Relaxed structures: TiMoP

Biaxial strain was applied to TiMoP in the (001) plane. Positive strain is tensile. Indices refer to the conventional cell of the ordered crystal (Pmn21). The atoms and the rest of the lattice relaxed, so that the only stress is the imposed one.

TiMoP (Pmn21), -1.2% biaxial strain in the (001) plane, relaxed in PBEsol (Quantum ESPRESSO):
{"group": "Pmn2_1", "cell": {"a": 3.26, "b": 6.428, "c": 7.889}, "sites": [["Mo", "2a", 0, 0.0993, 0.5584], ["Mo", "2a", 0, 0.703, 0.3412], ["P", "2a", 0, 0.4867, 0.6454], ["P", "2a", 0, 0.9997, 0.8529], ["Ti", "2a", 0, 0.2264, 0.1632], ["Ti", "2a", 0, 0.6151, 0.9389]]}

TiMoP (Pmn21), +1.2% biaxial strain in the (001) plane, relaxed in PBEsol (Quantum ESPRESSO):
{"group": "Pmn2_1", "cell": {"a": 3.34, "b": 6.585, "c": 7.751}, "sites": [["Mo", "2a", 0, 0.0998, 0.5576], ["Mo", "2a", 0, 0.6998, 0.343], ["P", "2a", 0, 0.0019, 0.8539], ["P", "2a", 0, 0.4871, 0.6448], ["Ti", "2a", 0, 0.2293, 0.1603], ["Ti", "2a", 0, 0.6187, 0.9404]]}

TiMoP (Pmn21), +2.4% biaxial strain in the (001) plane, relaxed in PBEsol (Quantum ESPRESSO):
{"group": "Pmn2_1", "cell": {"a": 3.379, "b": 6.663, "c": 7.689}, "sites": [["Mo", "2a", 0, 0.1002, 0.5572], ["Mo", "2a", 0, 0.6985, 0.3436], ["P", "2a", 0, 0.0027, 0.8544], ["P", "2a", 0, 0.4873, 0.6447], ["Ti", "2a", 0, 0.2309, 0.1589], ["Ti", "2a", 0, 0.6205, 0.9412]]}

TiMoP (Pmn21), +2.4% biaxial strain in the (001) plane, other dimensions held, relaxed in PBEsol (Quantum ESPRESSO):
{"group": "Pmn2_1", "cell": {"a": 3.379, "b": 6.663, "c": 7.817}, "sites": [["Mo", "2a", 0, 0.099, 0.5572], ["Mo", "2a", 0, 0.6995, 0.3432], ["P", "2a", 0, 0.002, 0.8538], ["P", "2a", 0, 0.4859, 0.6456], ["Ti", "2a", 0, 0.2309, 0.1593], ["Ti", "2a", 0, 0.6192, 0.941]]}
